Relaxed structures: Ge3Si3N8

One point defect at a time was put into Ge3Si3N8: Si vacancy; Ge vacancy; Si-on-Ge antisite. The perfect cell has 28 atoms. Its lattice was held, and the atoms relaxed.

A neutral Si vacancy in Ge3Si3N8 (P-6), 28-atom cell, spin-polarized, relaxed in r2SCAN (VASP):
27
Lattice="0 0 -5.9794 -7.8233 0 0 -3.9116 6.7751 0" pbc="T T T"
Ge -2.544 1.167 -5.977
Ge -3.678 4.106 -5.974
N -2.403 0.155 -4.485
N -6.605 1.854 -4.485
Si -8.12 2.709 -4.485
N -7.599 4.313 -4.485
N -2.74 4.603 -4.485
Si -6.176 5.233 -4.485
Ge -2.544 1.167 -2.992
Ge -5.632 1.515 -2.975
N -8.921 2.324 -2.979
N -3.967 2.301 -2.99
Ge -3.678 4.106 -2.995
N -5.379 4.817 -2.979
N -9.014 6.551 -2.891
N -2.536 0.126 -1.495
N -6.567 2.037 -1.495
Si -8.103 2.787 -1.495
N -7.805 4.48 -1.495
N -2.801 4.662 -1.495
Si -6.226 5.178 -1.495
Si -9.154 5.555 -1.495
N -9.014 6.551 -0.099
Ge -5.632 1.515 -0.015
N -8.921 2.324 -0.011
N -3.967 2.301 0
N -5.379 4.817 -0.011
